RbLi2SbBr6 (R-3)

The starting structure is a calculated one from the Alexandria database (agm004955342).

Method
The geometry is from PBEsol (our DFT code, 420 eV cutoff) under symmetry constraints. Single-point runs followed with the hybrid HSE06 (VASP) and the hybrid HISS+SOC (our DFT code). Values from the machine-learned potential MACE-MPA-0 follow a separate relaxation.

Computing times, on virtual CPUs of a shared AMD EPYC server
Method | k-points | One run
PBEsol (our DFT code) | 4×4×4 | 24 s on 1 CPU
r2SCAN (VASP) | 4×4×4 | not given
HSE06 (VASP) | 3×3×3 | not given
HISS+SOC (our DFT code) | 3×3×3 | 1.9 min on 4 CPUs
MACE-MPA-0 | n/a | under 1 s on 1 CPU
One run is the wall time to compute the 10-atom cell from scratch, at fixed geometry with those k-points, plus any analysis of its bands, orbitals and charges, which differs between methods. Semilocal runs correct the energies, forces and stresses of HSE06 (VASP) and HISS+SOC (our DFT code) for a coarse k-mesh, and a single run's time leaves them out.

The formation energy's elemental references include the Br2 molecule. HISS is a doubly range-separated hybrid on PBE, with exact exchange only at middle range. The HSE06 k-mesh is coarse, which can put its gap about 0.05 eV off.

Structure
The crystal is trigonal (R-3). Its primitive cell in POSCAR format:
RbLi2SbBr6
1.0
-6.8454 0 0
3.4227 -5.9282 0
3.4227 1.9761 8.2348
Li Br Rb Sb
2 6 1 1
Direct
0.6635 0.8317 0.4952
0.3365 0.1683 0.5048
0.783 0.5608 0.6874
0.217 0.4392 0.3126
0.4652 0.9044 0.6874
0.5348 0.0956 0.3126
0.1266 0.2222 0.6874
0.8734 0.7778 0.3126
0 0 0
0 0.5 0.5

Rb has 6 Br at 3.43 Å; Li has 6 Br at 2.70 to 2.76 Å; Sb has 6 Br at 2.80 Å.

Properties
Property | Method and value
Band gap (eV) | PBEsol gives 2.88, HSE06 gives 3.71, HISS+SOC gives 3.79
Formation energy (eV/atom) | PBEsol gives −1.365, MACE-MPA-0 gives −1.390
Volume per atom (Å³) | PBEsol gives 33.42, MACE-MPA-0 gives 36.24
Bulk modulus (GPa) | PBEsol gives 13, MACE-MPA-0 gives 15
Harmonic-mean electron mass (m_e) | PBEsol gives 0.715, HSE06 gives 0.762, HISS+SOC gives 0.993
Harmonic-mean hole mass (m_e) | HSE06 gives 2.72, HISS+SOC gives 2.92

In PBEsol the gap is indirect; the valence edge is mainly Br p; the conduction edge is mainly Sb p and Br p.

Stability
At 0 K, PBEsol finds no imaginary vibration at the zone centre.